Relaxed structures: NiCu

Biaxial strain was applied to NiCu in the (0001) plane. Positive strain is tensile. Indices refer to the conventional cell of the ordered crystal (R-3m). On the cubic axes of the simpler crystal in which Ni and Cu aren't told apart, (0001) is of the type {111}. The atoms and the rest of the lattice relaxed, so that the only stress is the imposed one.

NiCu (R-3m), -1.2% biaxial strain in the (0001) plane, spin-polarized, relaxed in PBEsol (GPAW):
{"group": "R-3m", "cell": {"a": 2.448, "c": 12.326}, "sites": [["Cu", "3b", 0, 0, 0.5], ["Ni", "3a", 0, 0, 0]]}

NiCu (R-3m), -2.4% biaxial strain in the (0001) plane, relaxed in PBEsol (GPAW):
{"group": "R-3m", "cell": {"a": 2.418, "c": 12.425}, "sites": [["Cu", "3b", 0, 0, 0.5], ["Ni", "3a", 0, 0, 0]]}

NiCu (R-3m), -3.6% biaxial strain in the (0001) plane, relaxed in PBEsol (GPAW):
{"group": "R-3m", "cell": {"a": 2.388, "c": 12.524}, "sites": [["Cu", "3b", 0, 0, 0.5], ["Ni", "3a", 0, 0, 0]]}

NiCu (R-3m), -3.6% biaxial strain in the (0001) plane, other dimensions held, spin-polarized, relaxed in PBEsol (GPAW):
{"group": "R-3m", "cell": {"a": 2.388, "c": 12.23}, "sites": [["Cu", "3b", 0, 0, 0.5], ["Ni", "3a", 0, 0, 0]]}
